Computed properties of SrAuSnPb (C2/m)

SrAuSnPb was built from SrAuSn2 (Cmcm) by making a 2 + 2 superlattice of Sn and Pb (001) planes.

r2SCAN: meta-GGA DFT (VASP), gave the structure
PBEsol: plane-wave DFT (VASP), relaxed for itself
PET-OMAD-S: machine-learned potential, relaxed for itself
N12: plane-wave DFT (VASP), relaxed for itself

Computing times, on virtual CPUs of a shared AMD EPYC server
Method | k-points | One run
r2SCAN (VASP) | 7×4×7 | 5.7 min on 16 CPUs
PBEsol (VASP) | 7×4×7 | 4.1 min on 12 CPUs
N12 (VASP) | 7×4×7 | 3.4 min on 16 CPUs
PET-OMAD-S | n/a | under 1 s on 1 CPU
One run is the wall time to compute the 16-atom cell from scratch, at fixed geometry with those k-points, plus any analysis of its bands, orbitals and charges, which differs between methods.

A machine-learned potential finds that this structure, once disturbed, distorts and gains at least 11 meV per atom. N12 is a nonseparable gradient functional of the Minnesota family, fitted to molecules and solids. The density of states is a broadened average over interpolated bands, and can be 20% or more from the value at the Fermi level itself.

The crystal is monoclinic (C2/m). Its primitive cell in POSCAR format:
SrAuSnPb
1.0
-1.0675 4.6606 0
0.03 0.0069 9.5013
10.5512 -0.0358 0.0344
Sr Pb Sn Au
4 4 4 4
Direct
0.1068 0.3692 0.2135
0.1075 0.8781 0.2149
0.8925 0.1219 0.7851
0.8932 0.6308 0.7865
0.4596 0.3726 0.9192
0.5404 0.6274 0.0808
0.7462 0.3754 0.4925
0.2538 0.6246 0.5075
0.4604 0.8785 0.9208
0.5396 0.1215 0.0792
0.7542 0.8794 0.5084
0.2458 0.1206 0.4916
0.3263 0.3532 0.6527
0.3301 0.886 0.6601
0.6699 0.114 0.3399
0.6736 0.6468 0.3473

Property | Method and value
Formation energy (eV/atom) | r2SCAN gives −0.544, PBEsol gives −0.496, PET-OMAD-S gives −0.485, N12 gives −0.355
Volume per atom (Å³) | r2SCAN gives 29.18, PBEsol gives 28.37, PET-OMAD-S gives 28.36, N12 gives 28.66
Density of states within 0.4 eV of E_F (states/eV per atom) | r2SCAN gives 0.36, PBEsol gives 0.38, N12 gives 0.42

It has no band gap in r2SCAN.

At 0 K, PET-OMAD-S finds it unstable, with imaginary vibration at the zone centre (down to 43i cm⁻¹).